Relaxed structures: Ga4As3Bi

The amount of Si in Ga4As3Bi was varied, by putting it in place of one As atom (site 1 of 2) in cells of 32 and 16 atoms. In each cell the atoms and the lattice relaxed.

Si substituting for As (site 1 of 2) in Ga4As3Bi (Pmm2), 8.33% Si, relaxed in PBEsol (VASP):
32
Lattice="-8.0992 0.0012 -5.8856 8.0992 0.0012 -5.8856 0 -8.2444 -5.884" pbc="T T T"
Ga 2.025 -8.23 -14.46
As -2.022 -6.085 -13.251
As 2.025 -6.066 -13.276
Ga 0.057 -2.25 -11.886
Ga -4.048 -6.024 -11.833
Ga 0.01 -6.014 -11.842
Ga 4.04 -6.014 -11.842
Bi 0.046 -8.235 -10.323
Bi 4.004 -8.235 -10.323
As -4.058 -4.128 -10.306
As -0.012 -4.115 -10.302
As 4.061 -4.115 -10.302
Bi -0.013 -0.027 -10.347
Ga -2.031 -4.115 -8.895
Ga 2.025 -4.116 -8.907
Ga 6.081 -4.115 -8.895
Ga -6.074 -4.04 -8.869
Ga -2.038 -0.001 -8.571
As -2.028 -6.086 -7.366
As 2.025 -6.073 -7.371
Si -6.074 -2.161 -7.361
As -2.028 -2.153 -7.352
As 6.077 -2.153 -7.352
As 2.025 -2.15 -7.372
Ga -4.106 -2.251 -6.001
Ga -0.001 -6.025 -5.947
Ga 0.002 -2.224 -5.949
Ga 4.048 -2.224 -5.949
Bi -4.036 -0.029 -4.462
As 0.008 -4.129 -4.42
Ga -2.011 -0.002 -2.685
Ga 2.025 -0.045 -2.581

Si substituting for As (site 1 of 2) in Ga4As3Bi (Pmm2), 16.7% Si, relaxed in PBEsol (VASP) (doubtful):
16
Lattice="-4.0196 0.0034 -5.9094 4.0196 0.0034 -5.9094 0 -8.233 0.0047" pbc="T T T"
Bi 0.06 -0.014 -10.393
As 0.022 -4.112 -10.343
Ga -2.01 -0.002 -8.611
Ga 2.01 -0.029 -8.473
As -2.01 -6.065 -7.406
As 2.01 -6.044 -7.416
As -2.01 -2.151 -7.38
Si 2.01 -2.151 -7.383
Ga 0.012 -6.005 -5.978
Ga 0.053 -2.249 -6.017
Bi -0.06 -0.017 -4.484
As -0.022 -4.115 -4.433
Ga 2.01 -4.098 -3.044
Ga -2.01 -4.032 -2.985
Ga -0.012 -6.008 -0.069
Ga -0.053 -2.252 -0.108

Si substituting for As (site 1 of 2) in Ga4As3Bi (Pmm2), 16.7% Si, relaxed in r2SCAN (VASP):
16
Lattice="-4.026 0.0044 -5.9238 4.026 0.0044 -5.9238 0 -8.2571 0.0061" pbc="T T T"
As 0.024 -4.123 -10.37
Bi 0.057 -0.011 -10.42
Ga -2.013 0.002 -8.622
Ga 2.013 -0.03 -8.487
As -2.013 -6.077 -7.425
As 2.013 -6.064 -7.43
As -2.013 -2.155 -7.4
Si 2.013 -2.157 -7.4
Ga 0.01 -6.018 -5.992
Ga 0.052 -2.26 -6.031
Bi -0.057 -0.016 -4.496
As -0.024 -4.128 -4.446
Ga 2.013 -4.104 -3.058
Ga -2.013 -4.046 -2.99
Ga -0.01 -6.022 -0.069
Ga -0.052 -2.264 -0.107
